Relaxed structures: CsAuSe

A uniaxial stress strained CsAuSe along [100]. Positive strain is tensile. The atoms and the rest of the lattice relaxed, so that the only stress is the imposed one.

CsAuSe (Cmcm), relaxed in r2SCAN+D3(BJ) (VASP):
{"group": "Cmcm", "cell": {"a": 7.136, "b": 8.641, "c": 6.896}, "sites": [["Au", "4a", 0, 0, 0], ["Cs", "4c", 0, 0.3717, 0.75], ["Se", "4c", 0, 0.1987, 0.25]]}

CsAuSe (Cmcm), +1.2% uniaxial strain along [100], relaxed in PBE (VASP):
{"group": "Cmcm", "cell": {"a": 7.445, "b": 8.766, "c": 7.342}, "sites": [["Au", "4a", 0, 0, 0], ["Cs", "4c", 0, 0.3634, 0.75], ["Se", "4c", 0, 0.1855, 0.25]]}

CsAuSe (Cmcm), +1.2% uniaxial strain along [100], relaxed in r2SCAN+D3(BJ) (VASP):
{"group": "Cmcm", "cell": {"a": 7.222, "b": 8.634, "c": 6.9}, "sites": [["Au", "4a", 0, 0, 0], ["Cs", "4c", 0, 0.3707, 0.75], ["Se", "4c", 0, 0.1986, 0.25]]}

CsAuSe (Cmcm), +2.4% uniaxial strain along [100], relaxed in PBE (VASP):
{"group": "Cmcm", "cell": {"a": 7.533, "b": 8.754, "c": 7.336}, "sites": [["Au", "4a", 0, 0, 0], ["Cs", "4c", 0, 0.3626, 0.75], ["Se", "4c", 0, 0.1859, 0.25]]}

CsAuSe (Cmcm), +2.4% uniaxial strain along [100], relaxed in r2SCAN+D3(BJ) (VASP):
{"group": "Cmcm", "cell": {"a": 7.308, "b": 8.627, "c": 6.903}, "sites": [["Au", "4a", 0, 0, 0], ["Cs", "4c", 0, 0.3697, 0.75], ["Se", "4c", 0, 0.1986, 0.25]]}

CsAuSe (Cmcm), +3.6% uniaxial strain along [100], relaxed in PBE (VASP):
{"group": "Cmcm", "cell": {"a": 7.622, "b": 8.741, "c": 7.33}, "sites": [["Au", "4a", 0, 0, 0], ["Cs", "4c", 0, 0.3621, 0.75], ["Se", "4c", 0, 0.1863, 0.25]]}

CsAuSe (Cmcm), +3.6% uniaxial strain along [100], relaxed in r2SCAN+D3(BJ) (VASP):
{"group": "Cmcm", "cell": {"a": 7.393, "b": 8.62, "c": 6.906}, "sites": [["Au", "4a", 0, 0, 0], ["Cs", "4c", 0, 0.3689, 0.75], ["Se", "4c", 0, 0.1986, 0.25]]}

CsAuSe (Cmcm), +3.6% uniaxial strain along [100], other dimensions held, relaxed in PBE (VASP):
{"group": "Cmcm", "cell": {"a": 7.622, "b": 8.782, "c": 7.34}, "sites": [["Au", "4a", 0, 0, 0], ["Cs", "4c", 0, 0.361, 0.75], ["Se", "4c", 0, 0.1852, 0.25]]}

CsAuSe (Cmcm), +3.6% uniaxial strain along [100], other dimensions held, relaxed in r2SCAN+D3(BJ) (VASP):
{"group": "Cmcm", "cell": {"a": 7.393, "b": 8.641, "c": 6.896}, "sites": [["Au", "4a", 0, 0, 0], ["Cs", "4c", 0, 0.3688, 0.75], ["Se", "4c", 0, 0.1984, 0.25]]}
